Relaxed structures: YPaO4

Biaxial strain was applied to YPaO4 in the (001) plane. Positive strain is tensile. The atoms and the rest of the lattice relaxed, so that the only stress is the imposed one.

YPaO4 (I41/amd), relaxed in r2SCAN:
{"group": "I4_1/amd", "origin": 2, "cell": {"a": 5.367, "c": 10.714}, "sites": [["O", "16f", 0.2398, 0, 0.5], ["Pa", "4b", 0, 0.25, 0.375], ["Y", "4a", 0, 0.25, 0.875]]}

YPaO4 (I41/amd), relaxed in r2SCAN+D3(BJ):
{"group": "I4_1/amd", "origin": 2, "cell": {"a": 5.354, "c": 10.69}, "sites": [["O", "16f", 0.2401, 0, 0.5], ["Pa", "4b", 0, 0.25, 0.375], ["Y", "4a", 0, 0.25, 0.875]]}

YPaO4 (I41/amd), +1.5% biaxial strain in the (001) plane, relaxed in r2SCAN:
{"group": "I4_1/amd", "origin": 2, "cell": {"a": 5.448, "c": 10.633}, "sites": [["O", "16f", 0.2385, 0, 0.5], ["Pa", "4b", 0, 0.25, 0.375], ["Y", "4a", 0, 0.25, 0.875]]}

YPaO4 (I41/amd), +1.5% biaxial strain in the (001) plane, relaxed in PBEsol:
{"group": "I4_1/amd", "origin": 2, "cell": {"a": 5.411, "c": 10.565}, "sites": [["O", "16f", 0.2388, 0, 0.5], ["Pa", "4b", 0, 0.25, 0.375], ["Y", "4a", 0, 0.25, 0.875]]}

YPaO4 (I41/amd), +1.5% biaxial strain in the (001) plane, relaxed in r2SCAN+D3(BJ):
{"group": "I4_1/amd", "origin": 2, "cell": {"a": 5.435, "c": 10.609}, "sites": [["O", "16f", 0.2388, 0, 0.5], ["Pa", "4b", 0, 0.25, 0.375], ["Y", "4a", 0, 0.25, 0.875]]}

YPaO4 (I41/amd), +3% biaxial strain in the (001) plane, relaxed in r2SCAN:
{"group": "I4_1/amd", "origin": 2, "cell": {"a": 5.528, "c": 10.559}, "sites": [["O", "16f", 0.237, 0, 0.5], ["Pa", "4b", 0, 0.25, 0.375], ["Y", "4a", 0, 0.25, 0.875]]}

YPaO4 (I41/amd), +3% biaxial strain in the (001) plane, relaxed in PBEsol:
{"group": "I4_1/amd", "origin": 2, "cell": {"a": 5.491, "c": 10.487}, "sites": [["O", "16f", 0.2374, 0, 0.5], ["Pa", "4b", 0, 0.25, 0.375], ["Y", "4a", 0, 0.25, 0.875]]}

YPaO4 (I41/amd), +3% biaxial strain in the (001) plane, relaxed in r2SCAN+D3(BJ):
{"group": "I4_1/amd", "origin": 2, "cell": {"a": 5.515, "c": 10.534}, "sites": [["O", "16f", 0.2373, 0, 0.5], ["Pa", "4b", 0, 0.25, 0.375], ["Y", "4a", 0, 0.25, 0.875]]}

YPaO4 (I41/amd), +4.5% biaxial strain in the (001) plane, relaxed in r2SCAN:
{"group": "I4_1/amd", "origin": 2, "cell": {"a": 5.609, "c": 10.49}, "sites": [["O", "16f", 0.2355, 0, 0.5], ["Pa", "4b", 0, 0.25, 0.375], ["Y", "4a", 0, 0.25, 0.875]]}

YPaO4 (I41/amd), +4.5% biaxial strain in the (001) plane, relaxed in PBEsol:
{"group": "I4_1/amd", "origin": 2, "cell": {"a": 5.571, "c": 10.416}, "sites": [["O", "16f", 0.2358, 0, 0.5], ["Pa", "4b", 0, 0.25, 0.375], ["Y", "4a", 0, 0.25, 0.875]]}

YPaO4 (I41/amd), +4.5% biaxial strain in the (001) plane, relaxed in r2SCAN+D3(BJ):
{"group": "I4_1/amd", "origin": 2, "cell": {"a": 5.595, "c": 10.465}, "sites": [["O", "16f", 0.2358, 0, 0.5], ["Pa", "4b", 0, 0.25, 0.375], ["Y", "4a", 0, 0.25, 0.875]]}

YPaO4 (I41/amd), +4.5% biaxial strain in the (001) plane, other dimensions held, relaxed in r2SCAN:
{"group": "I4_1/amd", "origin": 2, "cell": {"a": 5.609, "c": 10.714}, "sites": [["O", "16f", 0.2351, 0, 0.5], ["Pa", "4b", 0, 0.25, 0.375], ["Y", "4a", 0, 0.25, 0.875]]}

YPaO4 (I41/amd), +4.5% biaxial strain in the (001) plane, other dimensions held, relaxed in PBEsol:
{"group": "I4_1/amd", "origin": 2, "cell": {"a": 5.571, "c": 10.648}, "sites": [["O", "16f", 0.2354, 0, 0.5], ["Pa", "4b", 0, 0.25, 0.375], ["Y", "4a", 0, 0.25, 0.875]]}

YPaO4 (I41/amd), +4.5% biaxial strain in the (001) plane, other dimensions held, relaxed in r2SCAN+D3(BJ):
{"group": "I4_1/amd", "origin": 2, "cell": {"a": 5.595, "c": 10.69}, "sites": [["O", "16f", 0.2355, 0, 0.5], ["Pa", "4b", 0, 0.25, 0.375], ["Y", "4a", 0, 0.25, 0.875]]}
